Relaxed structures: MgZn2O3

One point defect at a time was put into MgZn2O3: O vacancy (next to 4 Zn); Mg vacancy. The perfect cell has 24 atoms. Its lattice was held, and the atoms relaxed.

A neutral O vacancy (next to 4 Zn) in MgZn2O3 (P21), 24-atom cell, relaxed in PBE (VASP):
23
Lattice="-3.2972 0 5.2644 -3.2972 0 -5.2644 -1.6486 -8.5191 0" pbc="T T T"
O -4.927 -6.636 -3.251
O -3.282 -3.767 -3.253
Zn -3.302 -7.78 -2.735
Zn -3.193 -1.822 -2.666
Mg -4.936 -4.715 -2.631
O -3.297 -7.574 -0.697
O -6.596 -7.589 -0.602
O -4.944 -4.701 -0.627
O -1.651 -4.695 -0.616
O -3.317 -1.875 -0.626
Zn -4.933 -6.618 -0.02
Zn -1.663 -6.618 -0.014
Mg -6.59 -3.774 0.002
Mg -3.303 -3.772 0.007
Zn -1.648 -0.932 -0.01
Zn -4.947 -0.937 0.161
O -4.968 -6.653 2.01
O -3.312 -3.785 2.018
O -1.648 -0.976 2.002
Zn -3.296 -7.593 2.638
Mg -4.957 -4.744 2.641
Zn -3.39 -1.835 2.601
O -3.278 -1.877 4.636

A neutral Mg vacancy in MgZn2O3 (P21), 24-atom cell, spin-polarized, relaxed in PBE (VASP):
23
Lattice="-3.2972 0 5.2644 -3.2972 0 -5.2644 -1.6486 -8.5191 0" pbc="T T T"
O -3.466 -3.69 -3.329
O -4.942 -6.677 -3.25
Mg -4.94 -4.788 -2.651
Zn -3.291 -7.58 -2.63
Zn -3.297 -1.91 -2.635
O -4.946 -4.722 -0.665
O -6.588 -7.558 -0.627
O -3.305 -7.571 -0.629
O -3.302 -1.889 -0.63
O -1.652 -4.735 -0.371
Zn -4.943 -6.571 0.022
Zn -1.653 -6.625 -0.019
Mg -6.571 -3.789 -0.035
Mg -3.325 -3.792 -0.021
Zn -4.944 -0.931 -0.013
Zn -1.651 -0.949 -0.005
O -3.127 -3.694 1.947
O -4.948 -6.802 1.956
O -4.95 -0.963 2.006
O -1.643 -0.927 2.013
Zn -3.304 -7.555 2.638
Zn -3.296 -1.905 2.621
O -3.293 -1.881 4.629
